Crystal record: Mg2LaPd9 (R-3m)

This crystal was derived from Mg2LaNi9 (R-3m) by replacing Ni by Pd.

How was it computed?
PBEsol: plane-wave DFT (VASP), gave the structure
PET-OMat-S: machine-learned potential, relaxed for itself
LAK: meta-GGA DFT (VASP), at the PBEsol geometry

Computing times, on virtual CPUs of a shared server
Method | k-points | One run
PBEsol (VASP) | 7×7×7 | 2.5 min on 4 CPUs
LAK (VASP) | 7×7×7 | 5.5 min on 8 CPUs
PET-OMat-S | n/a | under 1 s on 1 CPU
One run is the wall time to compute the 12-atom cell from scratch, at fixed geometry with those k-points, plus any analysis of its bands, orbitals and charges, which differs between methods.

The density of states is a broadened average over interpolated bands, and can be 20% or more from the value at the Fermi level itself.

Where are the atoms?
The crystal is trigonal (R-3m). Its primitive cell in fractional coordinates:
a, b, c = 5.24, 5.24, 9.199 Å; α, β, γ = 106.55°, 106.55°, 60°
Mg 0.145 0.145 0.4351
Mg 0.855 0.855 0.5649
Pd 0.4114 0.9171 0.7398
Pd 0.4114 0.4114 0.7398
Pd 0.9171 0.4114 0.7398
Pd 0.5886 0.0829 0.2602
Pd 0.5886 0.5886 0.2602
Pd 0.6665 0.6665 0.9994
Pd 0.0829 0.5886 0.2602
Pd 0.5 0.5 0.5
Pd 0.3335 0.3335 0.0006
La 0 0 0

What is known of its stability?
At 0 K, PET-OMat-S finds a vibration that is very soft or unstable.

What does the calculation predict?
Formation energy (eV/atom): PBEsol gives −0.481, PET-OMat-S gives −0.507
Volume per atom (Å³): PBEsol gives 17.21, PET-OMat-S gives 18.05
Bulk modulus (GPa): PET-OMat-S gives 118
Density of states within 0.4 eV of E_F (states/eV per atom): PBEsol gives 0.65, LAK gives 0.59

It has no band gap in PBEsol, and the states at the Fermi level are mainly Pd d.